Computed properties of KAcCl4 (P4/mmm)

The starting structure is a calculated one from the Alexandria database (agm005814747).

VASP relaxed the cell in HSE06, with PBE PAW potentials (Cl, K_sv, Ac), a 450 eV cutoff, Gaussian smearing of 0.02 eV, 25% exact exchange screened at 0.2 1/Å, and energies, forces and stresses corrected to twice the k-points along each axis by r2SCAN's change. A copy was also relaxed with r2SCAN (VASP), the machine-learned potential PET-OMat-S and rSCAN (VASP).

Computing times, on virtual CPUs of a shared Intel Xeon server
Method | k-points | One run
HSE06 (VASP) | 3×3×2 | 4.2 min on 1 CPU
r2SCAN (VASP) | 5×5×3 | 80 s on 1 CPU
rSCAN (VASP) | 5×5×3 | 99 s on 1 CPU
MS-B86bl (VASP) | 5×5×3 | 82 s on 1 CPU
TPSSh (VASP) | 3×3×2 | 4.4 min on 8 CPUs
HSE06+BSE (VASP) | 6×6×4 | 16 min on 16 CPUs
PET-OMat-S | n/a | under 1 s on 1 CPU
One run is the wall time to compute the 6-atom cell from scratch, at fixed geometry with those k-points, plus any analysis of its bands, orbitals and charges, which differs between methods. Semilocal runs correct the energies, forces and stresses of HSE06 (VASP) and TPSSh (VASP) for a coarse k-mesh, and a single run's time leaves them out. The time of a method with +BSE in its name includes its semilocal bands and screening, but not the run whose gap it borrows.

Spin-orbit coupling is left out of the properties listed below, though the crystal holds Ac. The HSE06 k-mesh is coarse, which can put its gap about 0.05 eV off.

Property | HSE06 | r2SCAN | PET-OMat-S | rSCAN
Band gap (eV) | 5.88 | 5.10 | n/a | 5.07
Formation energy (eV/atom) | −2.490 | −2.655 | −2.510 | −2.637
Volume per atom (Å³) | 31.00 | 30.60 | 31.45 | 30.46
Bulk modulus (GPa) | 27 | 29 | 26 | n/a
Harmonic-mean electron mass (m_e) | n/a | 0.924 | n/a | 0.922
Harmonic-mean hole mass (m_e) | n/a | 1.31 | n/a | 1.30
Shear modulus (GPa) | 13 | 14 | 12 | n/a
Debye temperature from elasticity (K) | 200 | 206 | 193 | n/a

In HSE06 the gap is indirect; the conduction edge is mainly Ac d. Excitons were added by the Bethe-Salpeter equation (HSE06+BSE, in VASP), on r2SCAN bands moved rigidly to the gap of HSE06. In tests, such excitons' binding energies lay 10 to 90% above those of published calculations. The ions are held still. In a polar crystal their screening weakens the real binding, at times severalfold if it is well under 1 eV. The equation's k-mesh and limited bands can put its refractive index 5% off, or 10% near the absorption edge. HSE06's gap is often 1 to 3 eV too narrow in a wide-gap crystal, and about 1 eV in a thin film, which puts the excitons too low by as much, and an index up to 15% too high. In HSE06+BSE, the lowest direct exciton's binding energy is 1.18 eV, the lowest bright exciton's energy is 5.23 eV and the mean refractive index at 589 nm is 1.79. The binding energy counts from the smallest direct gap, and that exciton is dark or weak.

At 0 K, PBEsol in the program VASP finds no imaginary vibration at the zone centre.

The crystal is tetragonal (P4/mmm). Its primitive cell in extended XYZ format, in Å:
6
Lattice="4.9928 0 0 0 4.9928 0 0 0 7.4621" pbc="T T T"
Cl 0 2.496 2.038
Cl 0 2.496 5.424
Cl 2.496 0 2.038
Cl 2.496 0 5.424
K 0 0 0
Ac 2.496 2.496 3.731

K has 8 Cl at 3.22 Å; Ac has 8 Cl at 3.02 Å.